Relaxed structures: MgScZr2C

In MgScZr2C, one Mg atom in 8 was replaced by Mn or In. All runs used one cell of 40 atoms, in which the atoms and the lattice relaxed.

MgScZr2C (P4/mmm), relaxed in PBEsol:
{"group": "P4/mmm", "cell": {"a": 4.566, "c": 4.527}, "sites": [["C", "1b", 0, 0, 0.5], ["Mg", "1c", 0.5, 0.5, 0], ["Sc", "1a", 0, 0, 0], ["Zr", "2e", 0, 0.5, 0.5]]}

MgScZr2C (P4/mmm), relaxed in r2SCAN+rVV10:
{"group": "P4/mmm", "cell": {"a": 4.598, "c": 4.562}, "sites": [["C", "1b", 0, 0, 0.5], ["Mg", "1c", 0.5, 0.5, 0], ["Sc", "1a", 0, 0, 0], ["Zr", "2e", 0, 0.5, 0.5]]}

MgScZr2C (P4/mmm), relaxed in HSE06:
{"group": "P4/mmm", "cell": {"a": 4.592, "c": 4.563}, "sites": [["C", "1b", 0, 0, 0.5], ["Mg", "1c", 0.5, 0.5, 0], ["Sc", "1a", 0, 0, 0], ["Zr", "2e", 0, 0.5, 0.5]]}

MgScZr2C (P4/mmm), relaxed in HISS:
{"group": "P4/mmm", "cell": {"a": 4.587, "c": 4.559}, "sites": [["C", "1b", 0, 0, 0.5], ["Mg", "1c", 0.5, 0.5, 0], ["Sc", "1a", 0, 0, 0], ["Zr", "2e", 0, 0.5, 0.5]]}

Mn substituting for Mg in MgScZr2C (P4/mmm), 1 in 8, spin-polarized, relaxed in r2SCAN:
{"group": "I4/mmm", "cell": {"a": 9.203, "c": 18.263}, "sites": [["C", "16m", 0.2494, 0.2494, 0.3749], ["Mg", "2b", 0, 0, 0.5], ["Mg", "4c", 0, 0.5, 0], ["Mg", "4d", 0, 0.5, 0.25], ["Mg", "4e", 0, 0, 0.2512], ["Mn", "2a", 0, 0, 0], ["Sc", "8f", 0.25, 0.25, 0.25], ["Sc", "8h", 0.2478, 0.2478, 0], ["Zr", "16n", 0, 0.2449, 0.1234], ["Zr", "16n", 0, 0.25, 0.3758]]}

Mn substituting for Mg in MgScZr2C (P4/mmm), 1 in 8, spin-polarized, relaxed in PBEsol:
{"group": "I4/mmm", "cell": {"a": 9.115, "c": 18.053}, "sites": [["C", "16m", 0.2492, 0.2492, 0.1251], ["Mg", "2a", 0, 0, 0], ["Mg", "4c", 0, 0.5, 0], ["Mg", "4d", 0, 0.5, 0.25], ["Mg", "4e", 0, 0, 0.248], ["Mn", "2b", 0, 0, 0.5], ["Sc", "8f", 0.25, 0.25, 0.25], ["Sc", "8h", 0.2477, 0.2477, 0.5], ["Zr", "16n", 0, 0.2418, 0.3778], ["Zr", "16n", 0, 0.2509, 0.1238]]}

Mn substituting for Mg in MgScZr2C (P4/mmm), 1 in 8, spin-polarized, relaxed in r2SCAN+rVV10:
{"group": "I4/mmm", "cell": {"a": 9.185, "c": 18.214}, "sites": [["C", "16m", 0.2495, 0.2495, 0.1251], ["Mg", "2a", 0, 0, 0], ["Mg", "4c", 0, 0.5, 0], ["Mg", "4d", 0, 0.5, 0.25], ["Mg", "4e", 0, 0, 0.2488], ["Mn", "2b", 0, 0, 0.5], ["Sc", "8f", 0.25, 0.25, 0.25], ["Sc", "8h", 0.2477, 0.2477, 0.5], ["Zr", "16n", 0, 0.2451, 0.3766], ["Zr", "16n", 0, 0.2502, 0.1242]]}

Mn substituting for Mg in MgScZr2C (P4/mmm), 1 in 8, spin-polarized, relaxed in HSE06:
{"group": "I4/mmm", "cell": {"a": 9.175, "c": 18.235}, "sites": [["C", "16m", 0.2496, 0.2496, 0.1251], ["Mg", "2a", 0, 0, 0], ["Mg", "4c", 0, 0.5, 0], ["Mg", "4d", 0, 0.5, 0.25], ["Mg", "4e", 0, 0, 0.2493], ["Mn", "2b", 0, 0, 0.5], ["Sc", "8f", 0.25, 0.25, 0.25], ["Sc", "8h", 0.2487, 0.2487, 0.5], ["Zr", "16n", 0, 0.2463, 0.376], ["Zr", "16n", 0, 0.2495, 0.1245]]}

Mn substituting for Mg in MgScZr2C (P4/mmm), 1 in 8, spin-polarized, relaxed in HISS:
{"group": "I4/mmm", "cell": {"a": 9.166, "c": 18.224}, "sites": [["C", "16m", 0.2497, 0.2497, 0.1251], ["Mg", "2a", 0, 0, 0], ["Mg", "4c", 0, 0.5, 0], ["Mg", "4d", 0, 0.5, 0.25], ["Mg", "4e", 0, 0, 0.2495], ["Mn", "2b", 0, 0, 0.5], ["Sc", "8f", 0.25, 0.25, 0.25], ["Sc", "8h", 0.2492, 0.2492, 0.5], ["Zr", "16n", 0, 0.2472, 0.3759], ["Zr", "16n", 0, 0.2497, 0.1246]]}

In substituting for Mg in MgScZr2C (P4/mmm), 1 in 8, relaxed in r2SCAN:
{"group": "I4/mmm", "cell": {"a": 9.204, "c": 18.263}, "sites": [["C", "16m", 0.2499, 0.2499, 0.125], ["In", "2b", 0, 0, 0.5], ["Mg", "2a", 0, 0, 0], ["Mg", "4c", 0, 0.5, 0], ["Mg", "4d", 0, 0.5, 0.25], ["Mg", "4e", 0, 0, 0.2493], ["Sc", "8f", 0.25, 0.25, 0.25], ["Sc", "8h", 0.2494, 0.2494, 0.5], ["Zr", "16n", 0, 0.2491, 0.3752], ["Zr", "16n", 0, 0.2509, 0.1246]]}

In substituting for Mg in MgScZr2C (P4/mmm), 1 in 8, relaxed in PBEsol:
{"group": "I4/mmm", "cell": {"a": 9.123, "c": 18.084}, "sites": [["C", "16m", 0.2499, 0.2499, 0.125], ["In", "2b", 0, 0, 0.5], ["Mg", "2a", 0, 0, 0], ["Mg", "4c", 0, 0.5, 0], ["Mg", "4d", 0, 0.5, 0.25], ["Mg", "4e", 0, 0, 0.2493], ["Sc", "8f", 0.25, 0.25, 0.25], ["Sc", "8h", 0.249, 0.249, 0.5], ["Zr", "16n", 0, 0.2488, 0.3753], ["Zr", "16n", 0, 0.2509, 0.1246]]}

In substituting for Mg in MgScZr2C (P4/mmm), 1 in 8, relaxed in r2SCAN+rVV10:
{"group": "I4/mmm", "cell": {"a": 9.186, "c": 18.217}, "sites": [["C", "16m", 0.2499, 0.2499, 0.125], ["In", "2b", 0, 0, 0.5], ["Mg", "2a", 0, 0, 0], ["Mg", "4c", 0, 0.5, 0], ["Mg", "4d", 0, 0.5, 0.25], ["Mg", "4e", 0, 0, 0.2493], ["Sc", "8f", 0.25, 0.25, 0.25], ["Sc", "8h", 0.2494, 0.2494, 0.5], ["Zr", "16n", 0, 0.2491, 0.3752], ["Zr", "16n", 0, 0.2509, 0.1246]]}

In substituting for Mg in MgScZr2C (P4/mmm), 1 in 8, relaxed in HSE06:
{"group": "I4/mmm", "cell": {"a": 9.174, "c": 18.217}, "sites": [["C", "16m", 0.2499, 0.2499, 0.125], ["In", "2b", 0, 0, 0.5], ["Mg", "2a", 0, 0, 0], ["Mg", "4c", 0, 0.5, 0], ["Mg", "4d", 0, 0.5, 0.25], ["Mg", "4e", 0, 0, 0.2493], ["Sc", "8f", 0.25, 0.25, 0.25], ["Sc", "8h", 0.2497, 0.2497, 0.5], ["Zr", "16n", 0, 0.2493, 0.3751], ["Zr", "16n", 0, 0.251, 0.1246]]}

In substituting for Mg in MgScZr2C (P4/mmm), 1 in 8, relaxed in HISS:
{"group": "I4/mmm", "cell": {"a": 9.163, "c": 18.201}, "sites": [["C", "16m", 0.2499, 0.2499, 0.125], ["In", "2b", 0, 0, 0.5], ["Mg", "2a", 0, 0, 0], ["Mg", "4c", 0, 0.5, 0], ["Mg", "4d", 0, 0.5, 0.25], ["Mg", "4e", 0, 0, 0.2494], ["Sc", "8f", 0.25, 0.25, 0.25], ["Sc", "8h", 0.2498, 0.2498, 0.5], ["Zr", "16n", 0, 0.2491, 0.3752], ["Zr", "16n", 0, 0.251, 0.1246]]}
